Monoclinic Sr3CaCr4O12 from first principles

The starting structure is that of Sr3CaFe4O12 (P4/mmm), with Fe replaced by Cr.

Method
VASP relaxed the atoms and the lattice in PBE+U, with PBE PAW potentials (O, Ca_pv, Cr_pv, Sr_sv), a 520 eV cutoff, Gaussian smearing of 0.05 eV, U = 3.7 eV on Cr d and 4×4×3 k-points along the computed cell's own vectors. r2SCAN was run once at that geometry, with no U, from the same starting spins. Its potential for Cr has the 3p shell in the core. The spins are collinear and spin–orbit coupling is left out, so no moment has an orbital part. An atom's moment is the part within a sphere round it, so the atoms' moments needn't add up to the cell's. In a test, such moments on V to Ni lay typically 0.2 to 0.4 μB from measured ordered moments. In a test, a search of spin orders like the one below ended with antiparallel spins for three in four known antiferromagnets, and with parallel ones for seven in eight ferromagnets.

Computing times, on virtual CPUs of a shared server
Method | k-points | Work | Runs | Total CPU time
PBE+U (VASP) | 4×4×3 | 1 cell of 20 atoms, relaxed | 30 | 16 h
r2SCAN (VASP) | 4×4×3 | 1 cell of 20 atoms, fixed geometry | 1 | 71 min
A total includes any relaxation, mostly from another method's geometry, and further runs for band edges, spin states, other properties or references, whose cells and meshes can differ.

The PBE+U formation energy is against the pure elements, each relaxed by the same method but with no U on Cr. It includes the fitted corrections of Wang et al. (2021) that the Materials Project uses: −0.687 eV for each O and −1.999 eV for each Cr. In a test on known compounds, such values lay typically 0.05 eV per atom from measured enthalpies, and over 0.18 in one case of ten. It doesn't show whether the crystal is stable against other compounds.

Structure
The crystal is monoclinic (Pm). Its 20-atom cell in extended XYZ format, in Å:
20
Lattice="5.4828 0.0127 0 0.0127 5.497 0 0 0 7.6325" pbc="T T T"
O 4.077 1.483 5.652
O 1.422 4.001 5.752
O 4.077 1.483 1.966
O 1.422 4.001 1.866
O 2.928 5.385 7.625
O 5.31 2.871 7.625
O 2.49 0.083 3.809
O 0.188 2.554 3.809
O 4.203 4.279 5.455
O 1.333 1.255 5.904
O 4.203 4.279 2.163
O 1.333 1.255 1.714
Ca 0.025 0.061 3.809
Cr 2.756 5.496 5.701
Cr 0.013 2.742 5.703
Cr 2.756 5.496 1.917
Cr 0.013 2.742 1.915
Sr 5.482 5.473 7.625
Sr 2.729 2.703 7.625
Sr 2.761 2.776 3.809

Spin moments in μB, in the same order of atoms:
PBE+U: 0.02 0.03 −0.02 −0.03 0.00 0.00 0.00 0.00 −0.03 −0.03 0.03 0.03 0.00 2.06 −2.05 −2.06 2.05 0.00 0.00 0.00
r2SCAN: 0.02 0.03 −0.02 −0.03 0.00 0.00 0.00 0.00 −0.03 −0.03 0.04 0.03 0.00 1.94 −1.93 −1.94 1.93 0.00 0.00 0.00

Results
Property | Method and value
Net spin moment of the 20-atom cell | PBE+U gives 0.00 μB, r2SCAN gives 0.00 μB
Formation energy | PBE+U gives −2.592 eV/atom
Volume | PBE+U gives 11.50 Å³ per atom

In PBE+U the state given has antiparallel spins that cancel, and a gap at the computed k-points. Its spins started with sizes of 4 μB on Cr. The crystal was first relaxed from a start with parallel spins, and two other patterns of signs were then tried at that geometry. The lower lay 31 meV per atom of Cr below the first state, so it was relaxed in its turn and was taken further. The first had parallel spins, with a net moment of 8.00 μB for this cell. An order that wasn't tried may lie lower. While the symmetry was kept, the lowest of these states had partly filled d levels and no gap. So it was relaxed again with no symmetry, which lets the d orbitals fill otherwise. That lowered it by 28 meV per atom, and gave the structure and values here. The orders weren't compared again. Any distortions of under 0.02 Å were then averaged out. The crystal started in the space group P4/mmm and ended in Pm. That change may belong to this one state at 0 K, and need not be seen in a sample.